Tetragonal Cd6LaSc from first principles

This crystal was derived from Mg6LaSc (P4/mmm) by replacing Mg by Cd.

We optimised the atoms and lattice with plane-wave r2SCAN in VASP, keeping the symmetry. We then ran the hybrid M06-SX (VASP) on the result. For comparison we relaxed it with PBEsol (VASP) and the machine-learned potential PET-OMAD-S.

Computing times, on virtual CPUs of a shared Intel Xeon server
Method | k-points | One run
r2SCAN (VASP) | 8×8×6 | not given
r2SCAN (GPAW) | 8×8×6 | 3.6 min on 8 CPUs
PBEsol (VASP) | 8×8×6 | not given
LAK (VASP) | 8×8×6 | not given
TM (VASP) | 8×8×6 | not given
HSE06 (VASP) | 8×8×6 | not given
M06-SX (VASP) | 8×8×6 | not given
PET-OMAD-S | n/a | under 1 s on 1 CPU
One run is the wall time to compute the 8-atom cell from scratch, at fixed geometry with those k-points, plus any analysis of its bands, orbitals and charges, which differs between methods. HSE06 (VASP) takes its exact exchange from every second k-point along each axis. M06-SX (VASP) takes its exact exchange from every second k-point along each axis.

M06-SX tends to make a metal's bands too wide and its moments too large, so a GGA is often nearer to measurement. M06-SX is a screened hybrid meta-GGA of the Minnesota family, meant for both molecules and solids. The density of states is a broadened average over interpolated bands, and can be 20% or more from the value at the Fermi level itself.

Property | Method and value
Formation energy (eV/atom) | r2SCAN gives −0.276, PBEsol gives −0.267, PET-OMAD-S gives −0.225
Volume per atom (Å³) | r2SCAN gives 23.06, PBEsol gives 22.23, PET-OMAD-S gives 22.46
Bulk modulus (GPa) | PET-OMAD-S gives 58
Density of states at E_F (states/eV per atom) | r2SCAN gives 0.37, PBEsol gives 0.39, M06-SX gives 0.28

It has no band gap in r2SCAN. It has none in HSE06 or M06-SX either.

At 0 K, PET-OMAD-S finds it unstable, with imaginary vibration in a supercell of 64 atoms (down to 32i cm⁻¹).

The crystal is tetragonal (P4/mmm). Its primitive cell in fractional coordinates:
a, b, c = 5.029, 5.029, 7.292 Å; α, β, γ = 90°, 90°, 90°
Cd 0 0 0.5
Cd 0.5 0.5 0
Cd 0 0.5 0.2718
Cd 0 0.5 0.7282
Cd 0.5 0 0.2718
Cd 0.5 0 0.7282
Sc 0.5 0.5 0.5
La 0 0 0